Computed properties of Mg3ZrCu4 (Im-3m)

Mg3ZrCu4 was modelled from Mg3ZrIr4 (Im-3m) by replacing Ir by Cu.

How was it computed?
Our DFT code relaxed the cell in r2SCAN, with our DFT code's soft PAW datasets, plane waves to 500 eV, Gaussian smearing of 0.1 eV. That geometry also served for the hybrid HSE06 (our DFT code) and the hybrid HISS+SOC (our DFT code). A copy was also relaxed with PBEsol (our DFT code).

Computing times, on virtual CPUs of a shared Intel Xeon server
Method | k-points | One run
r2SCAN (our DFT code) | 9×9×9 | 72 s on 1 CPU
r2SCAN (GPAW) | 9×9×9 | not given
PBEsol (our DFT code) | 9×9×9 | 44 s on 1 CPU
MS-PBEl (VASP) | 9×9×9 | not given
HISS+SOC (our DFT code) | 7×7×7 | 4.5 min on 16 CPUs
HSE06 (our DFT code) | 7×7×7 | 64 s on 8 CPUs
One run is the wall time to compute the 8-atom cell from scratch, at fixed geometry with those k-points, plus any analysis of its bands, orbitals and charges, which differs between methods.

HSE06 tends to make a metal's bands too wide and its moments too large, so a GGA is often nearer to measurement. HISS+SOC tends to make a metal's bands too wide and its moments too large, so a GGA is often nearer to measurement. HISS is a doubly range-separated hybrid on PBE, with exact exchange only at middle range. The density of states is a broadened average over interpolated bands, and can be 20% or more from the value at the Fermi level itself.

Where are the atoms?
{"space_group": "Im-3m (No. 229)", "abc_angstrom": [6.339, 6.339, 6.339], "angles": [90, 90, 90], "sites": [["Mg", "6b", 0, 0, 0.5], ["Zr", "2a", 0, 0, 0], ["Cu", "8c", 0.25, 0.25, 0.25]]}

What does the calculation predict?
Property | Method and value
Formation energy (eV/atom) | r2SCAN gives 0.005, PBEsol gives 0.003
Volume per atom (Å³) | r2SCAN gives 15.92, PBEsol gives 15.68
Bulk modulus (GPa) | PBEsol gives 89
Density of states at E_F (states/eV per atom) | r2SCAN gives 0.75, HSE06 gives 0.65, PBEsol gives 0.83, HISS+SOC gives 0.60
Shear modulus (GPa) | PBEsol gives 33
Debye temperature from elasticity (K) | PBEsol gives 327

It has no band gap in r2SCAN. It has none in HISS+SOC or HSE06 either.

What is known of its stability?
At 0 K, PBEsol finds an imaginary vibration in a supercell of 64 atoms, which may only come from too few k-points.